Relaxed structures: La3Au2As4

Films of La3Au2As4 were cut with (010) or (110) faces. Each has the bulk's composition, and bare surfaces. Indices refer to the conventional cell of the ordered crystal (C2/m). The in-plane lattice was held at the bulk's, and all atoms relaxed.

La3Au2As4 (C2/m), relaxed in PBEsol:
{"group": "C2/m", "cell": {"a": 13.761, "b": 4.176, "c": 8.783, "beta": 121.54}, "sites": [["As", "4i", 0.0685, 0, 0.4125], ["As", "4i", 0.1758, 0.5, 0.088], ["Au", "4i", 0.1669, 0.5, 0.3705], ["La", "2a", 0, 0, 0], ["La", "4i", 0.1466, 0.5, 0.7309]]}

The (010) surface of La3Au2As4 (C2/m), 8.4 Å film, relaxed in r2SCAN:
36
Lattice="12.0795 0.0845 0 -1.1378 8.8536 0 0 0 19.2634" pbc="T T F"
As 2.233 1.07 6.201
As 8.708 7.868 6.201
As 6.83 1.833 6.549
As 4.112 7.105 6.549
Au 9.335 1.486 6.72
La 1.532 3.766 6.732
La 9.41 5.172 6.732
Au 1.607 7.452 6.72
La 5.471 4.469 6.828
La 0 0 7.949
As 11.01 2.966 7.964
As -0.069 5.972 7.964
La 4.252 0.846 8.342
La 6.69 8.092 8.342
As 3.503 3.808 8.887
As 7.439 5.13 8.887
Au 7.026 2.478 9.001
Au 3.915 6.46 9.001
Au 10.524 2.075 10.262
Au 0.418 6.863 10.262
As 1.968 0.661 10.377
As 8.974 8.277 10.377
La 1.219 3.623 10.922
La 9.723 5.315 10.922
As 6.54 1.587 11.299
La 5.471 4.469 11.315
As 4.402 7.351 11.299
La 0 0 12.435
La 3.939 0.703 12.532
Au 8.215 3.068 12.543
Au 2.726 5.871 12.543
La 7.003 8.235 12.532
As 10.721 2.72 12.714
As 0.221 6.218 12.714
As 3.237 3.399 13.062
As 7.704 5.539 13.062

The (010) surface of La3Au2As4 (C2/m), 8.4 Å film, relaxed in PBEsol:
36
Lattice="11.8343 -0.0002 0 -1.1756 8.7035 0 0 0 19.2634" pbc="T T F"
As 2.19 1.01 6.296
As 8.469 7.694 6.296
As 6.636 1.703 6.554
As 4.023 7 6.554
La 1.486 3.694 6.77
La 5.329 4.352 6.831
La 9.172 5.01 6.77
Au 9.147 1.432 6.888
Au 1.511 7.271 6.888
La 0 0 8.063
As 10.792 2.913 8.16
As -0.133 5.79 8.16
La 4.228 0.794 8.413
La 6.431 7.909 8.413
Au 7.121 2.505 8.934
As 3.41 3.636 8.893
As 7.249 5.067 8.893
Au 3.538 6.198 8.934
Au 10.043 1.846 10.329
Au 0.616 6.857 10.329
As 1.919 0.715 10.37
As 8.739 7.988 10.37
La 1.101 3.558 10.851
La 9.557 5.146 10.851
As 6.372 1.439 11.103
As 4.287 7.265 11.103
La 5.329 4.352 11.201
La 0 0 12.433
Au 8.016 2.919 12.376
Au 2.643 5.784 12.376
La 3.843 0.658 12.494
La 6.816 8.045 12.494
As 10.528 2.648 12.71
As 0.131 6.055 12.71
As 3.139 3.342 12.967
As 7.519 5.361 12.967

The (110) surface of La3Au2As4 (C2/m), 7.9 Å film, relaxed in r2SCAN:
18
Lattice="7.3722 0.0071 0 -2.857 7.6931 0 0 0 19.7143" pbc="T T F"
As 1.354 0.083 6.457
La 2.217 2.779 6.819
Au 4.837 5.481 7.092
As -0.579 3.76 7.399
As 2.409 5.589 7.742
La 6.171 0.761 7.795
La -0.304 6.647 8.933
As 3.537 1.816 9.253
Au 5.434 3.646 9.525
Au 2.726 6.186 10.19
As 0.108 0.317 10.461
La 1.092 3.178 10.781
La 4.846 1.379 11.92
As 5.751 4.243 11.972
As 1.366 6.065 12.315
Au 3.323 4.352 12.623
La -1.429 7.047 12.895
As 2.291 2.05 13.257

The (110) surface of La3Au2As4 (C2/m), 7.9 Å film, relaxed in PBEsol:
18
Lattice="7.1901 0 0 -2.7938 7.603 0 0 0 19.7143" pbc="T T F"
As -1.446 7.58 6.507
La 2.231 2.642 6.829
Au 4.652 5.358 7.149
As -0.5 3.645 7.335
La 5.98 0.618 7.796
As 2.292 5.323 8.069
La -0.382 6.48 9.069
As 3.415 1.675 9.294
Au 5.181 3.479 9.316
As 0.138 0.429 10.42
Au 2.768 6.227 10.398
La 1.141 3.226 10.645
As -1.533 4.383 11.646
La 4.762 1.485 11.918
As 1.259 6.061 12.379
Au 3.297 4.348 12.566
La -1.473 7.064 12.886
As 2.205 2.126 13.207
